Relaxed structures: Zr2TaSi2

In Zr2TaSi2, a fraction x of the Ta atoms was replaced by Nb. Every composition used one cell of 10 atoms with 2 of these sites, and the atoms and the lattice relaxed.

Zr2TaSi2 (P4/mbm), relaxed in PBEsol (VASP):
{"group": "P4/mbm", "cell": {"a": 6.828, "c": 3.699}, "sites": [["Si", "4h", 0.1255, 0.3745, 0.5], ["Ta", "2b", 0, 0, 0.5], ["Zr", "4g", 0.175, 0.675, 0]]}

Zr2TaSi2 (P4/mbm), relaxed in LDA (GPAW):
{"group": "P4/mbm", "cell": {"a": 6.778, "c": 3.668}, "sites": [["Si", "4h", 0.1255, 0.3745, 0.5], ["Ta", "2b", 0, 0, 0.5], ["Zr", "4g", 0.1752, 0.6752, 0]]}

Zr2TaSi2 (P4/mbm), relaxed in MS-B86bl (VASP):
{"group": "P4/mbm", "cell": {"a": 6.851, "c": 3.745}, "sites": [["Si", "4h", 0.1254, 0.3746, 0.5], ["Ta", "2b", 0, 0, 0.5], ["Zr", "4g", 0.1753, 0.6753, 0]]}

Zr2TaSi2 (P4/mbm), relaxed in LAK (VASP):
{"group": "P4/mbm", "cell": {"a": 6.902, "c": 3.8}, "sites": [["Si", "4h", 0.1252, 0.3748, 0.5], ["Ta", "2b", 0, 0, 0.5], ["Zr", "4g", 0.1749, 0.6749, 0]]}

Zr4TaNbSi4 (P4/m), relaxed in PBEsol (VASP):
{"group": "P4/m", "cell": {"a": 6.835, "c": 3.701}, "sites": [["Nb", "1b", 0, 0, 0.5], ["Si", "4k", 0.1255, 0.3751, 0.5], ["Ta", "1d", 0.5, 0.5, 0.5], ["Zr", "4j", 0.1752, 0.6752, 0]]}

Zr4TaNbSi4 (P4/m), relaxed in LDA (GPAW):
{"group": "P4/m", "cell": {"a": 6.785, "c": 3.67}, "sites": [["Nb", "1b", 0, 0, 0.5], ["Si", "4k", 0.1255, 0.3751, 0.5], ["Ta", "1d", 0.5, 0.5, 0.5], ["Zr", "4j", 0.1754, 0.6754, 0]]}

Zr4TaNbSi4 (P4/m), relaxed in MS-B86bl (VASP):
{"group": "P4/m", "cell": {"a": 6.865, "c": 3.745}, "sites": [["Nb", "1b", 0, 0, 0.5], ["Si", "4k", 0.1255, 0.3755, 0.5], ["Ta", "1d", 0.5, 0.5, 0.5], ["Zr", "4j", 0.1755, 0.6754, 0]]}

Zr4TaNbSi4 (P4/m), relaxed in LAK (VASP):
{"group": "P4/m", "cell": {"a": 6.923, "c": 3.797}, "sites": [["Nb", "1b", 0, 0, 0.5], ["Si", "4k", 0.1254, 0.3766, 0.5], ["Ta", "1d", 0.5, 0.5, 0.5], ["Zr", "4j", 0.1751, 0.6753, 0]]}

Zr2NbSi2 (P4/mbm), relaxed in PBEsol (VASP):
{"group": "P4/mbm", "cell": {"a": 6.841, "c": 3.704}, "sites": [["Nb", "2b", 0, 0, 0.5], ["Si", "4h", 0.1249, 0.3751, 0.5], ["Zr", "4g", 0.1754, 0.6754, 0]]}

Zr2NbSi2 (P4/mbm), relaxed in LDA (GPAW):
{"group": "P4/mbm", "cell": {"a": 6.792, "c": 3.673}, "sites": [["Nb", "2b", 0, 0, 0.5], ["Si", "4h", 0.1249, 0.3751, 0.5], ["Zr", "4g", 0.1756, 0.6756, 0]]}
